Tetragonal CrTeO6 from first principles

CrTeO6 was modelled from WMoO6 (P4212; itself made from WO3 by substitution) by replacing W by Te, then replacing Te by Cr, then replacing Mo by Te.

Structure relaxed by r2SCAN in the program VASP. Relaxed separately: the machine-learned potential PET-OMat-S.

Computing times, on virtual CPUs of a shared Intel Xeon server
Method | k-points | One run
r2SCAN (VASP) | 6×6×4 | not given
r2SCAN (GPAW) | 6×6×4 | 14 min on 8 CPUs
r2SCAN+rVV10 (VASP) | 6×6×4 | not given
PET-OMat-S | n/a | under 1 s on 1 CPU
One run is the wall time to compute the 16-atom cell from scratch, at fixed geometry with those k-points, plus any analysis of its bands, orbitals and charges, which differs between methods.

A machine-learned potential finds that this structure, once disturbed, distorts and gains at least 157 meV per atom. The properties listed below are for a state with no moment on Cr.

The crystal is tetragonal (P4/mbm). Its primitive cell in fractional coordinates:
a, b, c = 5.119, 5.119, 7.389 Å; α, β, γ = 90°, 90°, 90°
O 0.2557 0.2557 0.5
O 0.8238 0.8238 0
O 0.3238 0.6762 0
O 0.1762 0.1762 0
O 0.7557 0.2443 0.5
O 0.7443 0.7443 0.5
O 0.2443 0.7557 0.5
O 0.6762 0.3238 0
O 0 0.5 0.7447
O 0.5 0 0.2553
O 0 0.5 0.2553
O 0.5 0 0.7447
Te 0 0.5 0
Te 0.5 0 0
Cr 0 0.5 0.5
Cr 0.5 0 0.5

Cr has 6 O at 1.81 Å; Te has 6 O at 1.89 Å.

At 0 K, PET-OMat-S finds it unstable, with imaginary vibration at the zone centre (down to 248i cm⁻¹).

Property | Method and value
Formation energy (eV/atom) | r2SCAN gives −1.016
Volume per atom (Å³) | r2SCAN gives 12.10, PET-OMat-S gives 13.12

It has no band gap in r2SCAN.